Computed properties of BaAgZnAs2 (I-4m2)

This crystal was built from BaCuZnAs2 (I-4m2) by replacing Cu by Ag.

Our DFT code relaxed the cell in r2SCAN, with our DFT code's soft PAW datasets, plane waves to 500 eV, Gaussian smearing of 0.1 eV. A copy was also relaxed with PBEsol (our DFT code).

Computing times, on virtual CPUs of a shared Intel Xeon server
Method | k-points | One run
r2SCAN (our DFT code) | 10×10×10 | 2.3 min on 1 CPU
PBEsol (our DFT code) | 10×10×10 | 1.7 min on 1 CPU
rSCAN (VASP) | 10×10×10 | not given
MS-B86bl (VASP) | 10×10×10 | not given
HSE06 (our DFT code) | 8×8×8 | 1.7 min on 8 CPUs
HISS+SOC (our DFT code) | 8×8×8 | 4 min on 16 CPUs
One run is the wall time to compute the 5-atom cell from scratch, at fixed geometry with those k-points, plus any analysis of its bands, orbitals and charges, which differs between methods.

A machine-learned potential finds that this structure, once disturbed, distorts and gains at least 13 meV per atom. The plasma energy is the unscreened one, from the bands' slopes on the Fermi surface, which was sampled on a fine grid of its own, and not on the k-mesh. It is not the plasmon's energy, which is shifted by transitions between bands. Among metals that have been measured, Drude fits to optical data mostly come within 10% of such values for simple and noble metals. They are up to about 40% lower for transition metals and their compounds, and lower still for strongly correlated ones. The mean over directions is a root mean square. The product ρλ of resistivity and mean free path follows from the Fermi surface alone, which was sampled on a fine grid of its own, and not on the k-mesh. It assumes one mean free path λ for all electrons, and gives neither ρ nor λ by itself. The smaller it is, the less resistivity a thin film's or wire's surfaces add. As a guide to real films it is rough: among metals that have been measured, fits to resistivity against thickness match it for some, and are larger for most, at times tenfold. The mean over directions is a harmonic one.

Formation energy (eV/atom): r2SCAN gives −0.633, PBEsol gives −0.549
Volume per atom (Å³): r2SCAN gives 23.40, PBEsol gives 22.26
Drude plasma energy (mean over directions), in eV: r2SCAN gives 3.57, PBEsol gives 3.81
Resistivity times mean free path, ρλ (mean over directions), in 10⁻¹⁶ Ω m²: r2SCAN gives 21.9, PBEsol gives 21.6

It has no band gap in r2SCAN. It has none in HSE06 or HISS+SOC either.

At 0 K, PBEsol finds no imaginary vibration at the zone centre.

The crystal is tetragonal (I-4m2). Its primitive cell in POSCAR format:
BaAgZnAs2
1.0
-4.2834 0 0
0 4.2834 0
2.1417 -2.1417 -6.3768
Ag Zn As Ba
1 1 2 1
Direct
0.25 0.75 0.5
0.75 0.25 0.5
0.6299 0.6299 0.2598
0.3701 0.3701 0.7402
0 0 0